Relaxed structures: TlInS2

In TlInS2, every Tl atom was replaced by K or Ga. Each began in the structure of TlInS2, and the atoms and the lattice relaxed within its symmetry.

TlInS2 (R3m), relaxed in PBEsol (VASP):
{"group": "R3m", "cell": {"a": 3.826, "c": 22.135}, "sites": [["In", "3a", 0, 0, 0.1693], ["S", "3a", 0, 0, 0.5683], ["S", "3a", 0, 0, 0.7709], ["Tl", "3a", 0, 0, 0.0004]]}

TlInS2 (R3m), relaxed in LDA (ABINIT):
{"group": "R3m", "cell": {"a": 3.787, "c": 21.811}, "sites": [["In", "3a", 0, 0, 0.1693], ["S", "3a", 0, 0, 0.5688], ["S", "3a", 0, 0, 0.7701], ["Tl", "3a", 0, 0, 0.0005]]}

TlInS2 (R3m), relaxed in SCAN (VASP):
{"group": "R3m", "cell": {"a": 3.849, "c": 22.476}, "sites": [["In", "3a", 0, 0, 0.8307], ["S", "3a", 0, 0, 0.2273], ["S", "3a", 0, 0, 0.4325], ["Tl", "3a", 0, 0, 0.0006]]}

KInS2 (R3m), relaxed in PBEsol (VASP):
{"group": "R3m", "cell": {"a": 3.858, "c": 21.943}, "sites": [["In", "3a", 0, 0, 0.1693], ["K", "3a", 0, 0, 0.0014], ["S", "3a", 0, 0, 0.5677], ["S", "3a", 0, 0, 0.7703]]}

KInS2 (R3m), relaxed in LDA (ABINIT):
{"group": "R3m", "cell": {"a": 3.813, "c": 21.557}, "sites": [["In", "3a", 0, 0, 0.1693], ["K", "3a", 0, 0, 0.0015], ["S", "3a", 0, 0, 0.5686], ["S", "3a", 0, 0, 0.7694]]}

KInS2 (R3m), relaxed in SCAN (VASP):
{"group": "R3m", "cell": {"a": 3.873, "c": 22.07}, "sites": [["In", "3a", 0, 0, 0.8308], ["K", "3a", 0, 0, 0.9986], ["S", "3a", 0, 0, 0.2294], ["S", "3a", 0, 0, 0.4324]]}

GaInS2 (R3m), relaxed in r2SCAN (VASP):
{"group": "R3m", "cell": {"a": 3.802, "c": 21.998}, "sites": [["Ga", "3a", 0, 0, 0.9866], ["In", "3a", 0, 0, 0.1684], ["S", "3a", 0, 0, 0.5783], ["S", "3a", 0, 0, 0.7755]]}

GaInS2 (R3m), relaxed in PBEsol (VASP):
{"group": "R3m", "cell": {"a": 3.775, "c": 20.455}, "sites": [["Ga", "3a", 0, 0, 0.0014], ["In", "3a", 0, 0, 0.8306], ["S", "3a", 0, 0, 0.2363], ["S", "3a", 0, 0, 0.4229]]}

GaInS2 (R3m), relaxed in LDA (ABINIT):
{"group": "R3m", "cell": {"a": 3.736, "c": 20.126}, "sites": [["Ga", "3a", 0, 0, 0.9991], ["In", "3a", 0, 0, 0.1696], ["S", "3a", 0, 0, 0.578], ["S", "3a", 0, 0, 0.762]]}

GaInS2 (R3m), relaxed in SCAN (VASP):
{"group": "R3m", "cell": {"a": 3.789, "c": 21.788}, "sites": [["Ga", "3a", 0, 0, 0.9879], ["In", "3a", 0, 0, 0.1684], ["S", "3a", 0, 0, 0.5782], ["S", "3a", 0, 0, 0.7743]]}

KInS2 (R3m), held on the lattice of TlInS2, relaxed in r2SCAN (VASP):
{"group": "R3m", "cell": {"a": 3.857, "c": 22.576}, "sites": [["In", "3a", 0, 0, 0.1692], ["K", "3a", 0, 0, 0.0016], ["S", "3a", 0, 0, 0.5669], ["S", "3a", 0, 0, 0.7711]]}

KInS2 (R3m), held on the lattice of TlInS2, relaxed in PBEsol (VASP):
{"group": "R3m", "cell": {"a": 3.826, "c": 22.134}, "sites": [["In", "3a", 0, 0, 0.8307], ["K", "3a", 0, 0, 0.9984], ["S", "3a", 0, 0, 0.2298], ["S", "3a", 0, 0, 0.4323]]}

KInS2 (R3m), held on the lattice of TlInS2, relaxed in LDA (ABINIT):
{"group": "R3m", "cell": {"a": 3.787, "c": 21.816}, "sites": [["In", "3a", 0, 0, 0.8307], ["K", "3a", 0, 0, 0.9983], ["S", "3a", 0, 0, 0.2305], ["S", "3a", 0, 0, 0.4316]]}

KInS2 (R3m), held on the lattice of TlInS2, relaxed in SCAN (VASP):
{"group": "R3m", "cell": {"a": 3.849, "c": 22.478}, "sites": [["In", "3a", 0, 0, 0.8306], ["K", "3a", 0, 0, 0.9987], ["S", "3a", 0, 0, 0.2291], ["S", "3a", 0, 0, 0.4329]]}
